Relaxed structures: NiB

In NiB, one B atom in 12 was replaced by O, P or S. All runs used one cell of 24 atoms, in which the atoms and the lattice relaxed.

NiB (Cmcm), relaxed in HSEsol:
{"group": "Cmcm", "cell": {"a": 2.833, "b": 7.31, "c": 2.96}, "sites": [["B", "4c", 0, 0.4316, 0.25], ["Ni", "4c", 0, 0.1469, 0.25]]}

O substituting for B in NiB (Cmcm), 1 in 12, relaxed in r2SCAN:
{"group": "Imm2", "cell": {"a": 5.758, "b": 9.146, "c": 7.37}, "sites": [["B", "2b", 0, 0.5, 0.807], ["B", "4c", 0.2353, 0, 0.4369], ["B", "4d", 0, 0.1638, 0.8038], ["B", "4d", 0, 0.3326, 0.303], ["B", "8e", 0.2498, 0.3359, 0.4465], ["Ni", "2a", 0, 0, 0], ["Ni", "2b", 0, 0.5, 0.5219], ["Ni", "4c", 0.2453, 0.5, 0.2196], ["Ni", "4d", 0, 0.1815, 0.5267], ["Ni", "4d", 0, 0.3297, 0.0218], ["Ni", "8e", 0.2367, 0.3216, 0.7298], ["O", "2a", 0, 0, 0.3423]]}

O substituting for B in NiB (Cmcm), 1 in 12, relaxed in PBEsol:
{"group": "Imm2", "cell": {"a": 5.774, "b": 9.07, "c": 7.346}, "sites": [["B", "2b", 0, 0.5, 0.8067], ["B", "4c", 0.2354, 0, 0.4369], ["B", "4d", 0, 0.1638, 0.804], ["B", "4d", 0, 0.3329, 0.3032], ["B", "8e", 0.2498, 0.336, 0.4461], ["Ni", "2a", 0, 0, 0.0028], ["Ni", "2b", 0, 0.5, 0.5217], ["Ni", "4c", 0.2461, 0.5, 0.2203], ["Ni", "4d", 0, 0.1807, 0.5266], ["Ni", "4d", 0, 0.3302, 0.0216], ["Ni", "8e", 0.2373, 0.3226, 0.7295], ["O", "2a", 0, 0, 0.341]]}

O substituting for B in NiB (Cmcm), 1 in 12, relaxed in r2SCAN+rVV10:
{"group": "Imm2", "cell": {"a": 5.751, "b": 9.113, "c": 7.355}, "sites": [["B", "2b", 0, 0.5, 0.8067], ["B", "4c", 0.2354, 0, 0.437], ["B", "4d", 0, 0.1637, 0.8037], ["B", "4d", 0, 0.3326, 0.3029], ["B", "8e", 0.2498, 0.3359, 0.4467], ["Ni", "2a", 0, 0, 0.0013], ["Ni", "2b", 0, 0.5, 0.522], ["Ni", "4c", 0.2456, 0.5, 0.2197], ["Ni", "4d", 0, 0.181, 0.5268], ["Ni", "4d", 0, 0.3298, 0.0217], ["Ni", "8e", 0.237, 0.3219, 0.7297], ["O", "2a", 0, 0, 0.3408]]}

O substituting for B in NiB (Cmcm), 1 in 12, relaxed in HSE06:
{"group": "Imm2", "cell": {"a": 5.72, "b": 9.062, "c": 7.427}, "sites": [["B", "2a", 0, 0, 0.9422], ["B", "4c", 0.2325, 0.5, 0.3132], ["B", "4d", 0, 0.1645, 0.4477], ["B", "4d", 0, 0.3342, 0.9468], ["B", "8e", 0.2498, 0.3357, 0.8035], ["Ni", "2a", 0, 0, 0.2273], ["Ni", "2b", 0, 0.5, 0.7499], ["Ni", "4c", 0.2467, 0, 0.5317], ["Ni", "4d", 0, 0.1691, 0.7288], ["Ni", "4d", 0, 0.3165, 0.2225], ["Ni", "8e", 0.2405, 0.1779, 0.0205], ["O", "2b", 0, 0.5, 0.4028]]}

O substituting for B in NiB (Cmcm), 1 in 12, relaxed in HSEsol:
{"group": "Imm2", "cell": {"a": 5.697, "b": 8.956, "c": 7.373}, "sites": [["B", "2b", 0, 0.5, 0.8066], ["B", "4c", 0.2324, 0, 0.437], ["B", "4d", 0, 0.1656, 0.8025], ["B", "4d", 0, 0.3357, 0.3015], ["B", "8e", 0.2497, 0.1641, 0.9473], ["Ni", "2a", 0, 0, 0.0012], ["Ni", "2b", 0, 0.5, 0.523], ["Ni", "4c", 0.2469, 0.5, 0.2184], ["Ni", "4d", 0, 0.1832, 0.5274], ["Ni", "4d", 0, 0.331, 0.0209], ["Ni", "8e", 0.2409, 0.3223, 0.7295], ["O", "2a", 0, 0, 0.3459]]}

P substituting for B in NiB (Cmcm), 1 in 12, relaxed in r2SCAN:
{"group": "Imm2", "cell": {"a": 6.006, "b": 8.944, "c": 7.365}, "sites": [["B", "2b", 0, 0.5, 0.8092], ["B", "4c", 0.2341, 0.5, 0.9515], ["B", "4d", 0, 0.1656, 0.8083], ["B", "4d", 0, 0.3357, 0.3079], ["B", "8e", 0.2483, 0.334, 0.4407], ["Ni", "2a", 0, 0, 0.0107], ["Ni", "2b", 0, 0.5, 0.521], ["Ni", "4c", 0.2484, 0.5, 0.2289], ["Ni", "4d", 0, 0.1707, 0.523], ["Ni", "4d", 0, 0.3301, 0.0238], ["Ni", "8e", 0.2399, 0.3277, 0.7275], ["P", "2a", 0, 0, 0.2997]]}

P substituting for B in NiB (Cmcm), 1 in 12, relaxed in PBEsol:
{"group": "Imm2", "cell": {"a": 6.015, "b": 8.854, "c": 7.365}, "sites": [["B", "2b", 0, 0.5, 0.8086], ["B", "4c", 0.2339, 0.5, 0.9516], ["B", "4d", 0, 0.1652, 0.8081], ["B", "4d", 0, 0.3352, 0.3078], ["B", "8e", 0.2482, 0.334, 0.441], ["Ni", "2a", 0, 0, 0.0106], ["Ni", "2b", 0, 0.5, 0.5211], ["Ni", "4c", 0.248, 0.5, 0.2288], ["Ni", "4d", 0, 0.1701, 0.5234], ["Ni", "4d", 0, 0.3297, 0.024], ["Ni", "8e", 0.2395, 0.3277, 0.7273], ["P", "2a", 0, 0, 0.2992]]}

P substituting for B in NiB (Cmcm), 1 in 12, relaxed in r2SCAN+rVV10:
{"group": "Imm2", "cell": {"a": 5.996, "b": 8.911, "c": 7.358}, "sites": [["B", "2b", 0, 0.5, 0.8088], ["B", "4c", 0.2342, 0.5, 0.9518], ["B", "4d", 0, 0.1654, 0.808], ["B", "4d", 0, 0.3356, 0.3076], ["B", "8e", 0.2483, 0.334, 0.441], ["Ni", "2a", 0, 0, 0.0109], ["Ni", "2b", 0, 0.5, 0.5212], ["Ni", "4c", 0.2484, 0.5, 0.2288], ["Ni", "4d", 0, 0.1705, 0.5231], ["Ni", "4d", 0, 0.33, 0.0239], ["Ni", "8e", 0.2399, 0.3278, 0.7273], ["P", "2a", 0, 0, 0.2994]]}

P substituting for B in NiB (Cmcm), 1 in 12, relaxed in HSE06:
{"group": "Imm2", "cell": {"a": 5.997, "b": 8.821, "c": 7.405}, "sites": [["B", "2b", 0, 0.5, 0.81], ["B", "4c", 0.2339, 0.5, 0.9522], ["B", "4d", 0, 0.1658, 0.8087], ["B", "4d", 0, 0.3364, 0.3085], ["B", "8e", 0.2482, 0.3343, 0.4398], ["Ni", "2a", 0, 0, 0.0118], ["Ni", "2b", 0, 0.5, 0.5207], ["Ni", "4c", 0.249, 0.5, 0.2287], ["Ni", "4d", 0, 0.1698, 0.5222], ["Ni", "4d", 0, 0.3301, 0.0235], ["Ni", "8e", 0.2407, 0.3286, 0.7279], ["P", "2a", 0, 0, 0.2991]]}

P substituting for B in NiB (Cmcm), 1 in 12, relaxed in HSEsol:
{"group": "Imm2", "cell": {"a": 5.979, "b": 8.702, "c": 7.366}, "sites": [["B", "2a", 0, 0, 0.9411], ["B", "4c", 0.234, 0, 0.797], ["B", "4d", 0, 0.1637, 0.4425], ["B", "4d", 0, 0.3346, 0.9424], ["B", "8e", 0.2482, 0.1657, 0.3092], ["Ni", "2a", 0, 0, 0.2292], ["Ni", "2b", 0, 0.5, 0.738], ["Ni", "4c", 0.2489, 0, 0.5212], ["Ni", "4d", 0, 0.1701, 0.7266], ["Ni", "4d", 0, 0.3304, 0.2278], ["Ni", "8e", 0.2407, 0.1713, 0.0222], ["P", "2b", 0, 0.5, 0.4514]]}

S substituting for B in NiB (Cmcm), 1 in 12, relaxed in r2SCAN:
{"group": "Imm2", "cell": {"a": 5.975, "b": 9.094, "c": 7.343}, "sites": [["B", "2a", 0, 0, 0.9403], ["B", "4c", 0.234, 0, 0.8011], ["B", "4d", 0, 0.1637, 0.4424], ["B", "4d", 0, 0.3362, 0.9423], ["B", "8e", 0.2475, 0.1648, 0.308], ["Ni", "2a", 0, 0, 0.228], ["Ni", "2b", 0, 0.5, 0.742], ["Ni", "4c", 0.2468, 0, 0.5238], ["Ni", "4d", 0, 0.1718, 0.7256], ["Ni", "4d", 0, 0.3281, 0.2265], ["Ni", "8e", 0.2345, 0.1774, 0.0216], ["S", "2b", 0, 0.5, 0.4482]]}

S substituting for B in NiB (Cmcm), 1 in 12, relaxed in PBEsol:
{"group": "Imm2", "cell": {"a": 5.981, "b": 9.002, "c": 7.333}, "sites": [["B", "2b", 0, 0.5, 0.8087], ["B", "4c", 0.234, 0.5, 0.9488], ["B", "4d", 0, 0.1633, 0.8076], ["B", "4d", 0, 0.3359, 0.3077], ["B", "8e", 0.2475, 0.3352, 0.4422], ["Ni", "2a", 0, 0, 0.0089], ["Ni", "2b", 0, 0.5, 0.5223], ["Ni", "4c", 0.2467, 0.5, 0.2264], ["Ni", "4d", 0, 0.171, 0.5234], ["Ni", "4d", 0, 0.3281, 0.0244], ["Ni", "8e", 0.2347, 0.323, 0.7284], ["S", "2a", 0, 0, 0.3013]]}

S substituting for B in NiB (Cmcm), 1 in 12, relaxed in r2SCAN+rVV10:
{"group": "Imm2", "cell": {"a": 5.963, "b": 9.06, "c": 7.333}, "sites": [["B", "2b", 0, 0.5, 0.8093], ["B", "4c", 0.2341, 0.5, 0.9491], ["B", "4d", 0, 0.1637, 0.8074], ["B", "4d", 0, 0.3362, 0.3073], ["B", "8e", 0.2475, 0.3351, 0.4423], ["Ni", "2a", 0, 0, 0.0084], ["Ni", "2b", 0, 0.5, 0.5222], ["Ni", "4c", 0.2469, 0.5, 0.2262], ["Ni", "4d", 0, 0.1717, 0.5236], ["Ni", "4d", 0, 0.3282, 0.0244], ["Ni", "8e", 0.2348, 0.3228, 0.7283], ["S", "2a", 0, 0, 0.3014]]}

S substituting for B in NiB (Cmcm), 1 in 12, relaxed in HSE06:
{"group": "Imm2", "cell": {"a": 5.951, "b": 8.966, "c": 7.386}, "sites": [["B", "2b", 0, 0.5, 0.8108], ["B", "4c", 0.2357, 0.5, 0.9498], ["B", "4d", 0, 0.1653, 0.8068], ["B", "4d", 0, 0.3383, 0.3081], ["B", "8e", 0.2474, 0.3353, 0.4408], ["Ni", "2a", 0, 0, 0.0111], ["Ni", "2b", 0, 0.5, 0.5227], ["Ni", "4c", 0.2482, 0.5, 0.2261], ["Ni", "4d", 0, 0.1722, 0.5239], ["Ni", "4d", 0, 0.3291, 0.023], ["Ni", "8e", 0.2395, 0.325, 0.7288], ["S", "2a", 0, 0, 0.3017]]}

S substituting for B in NiB (Cmcm), 1 in 12, relaxed in HSEsol:
{"group": "Imm2", "cell": {"a": 5.93, "b": 8.846, "c": 7.345}, "sites": [["B", "2a", 0, 0, 0.9404], ["B", "4c", 0.2357, 0, 0.7996], ["B", "4d", 0, 0.1615, 0.443], ["B", "4d", 0, 0.335, 0.944], ["B", "8e", 0.2474, 0.1647, 0.3082], ["Ni", "2a", 0, 0, 0.2271], ["Ni", "2b", 0, 0.5, 0.7381], ["Ni", "4c", 0.2485, 0, 0.5237], ["Ni", "4d", 0, 0.1709, 0.7273], ["Ni", "4d", 0, 0.3281, 0.2264], ["Ni", "8e", 0.2399, 0.1748, 0.0212], ["S", "2b", 0, 0.5, 0.4489]]}
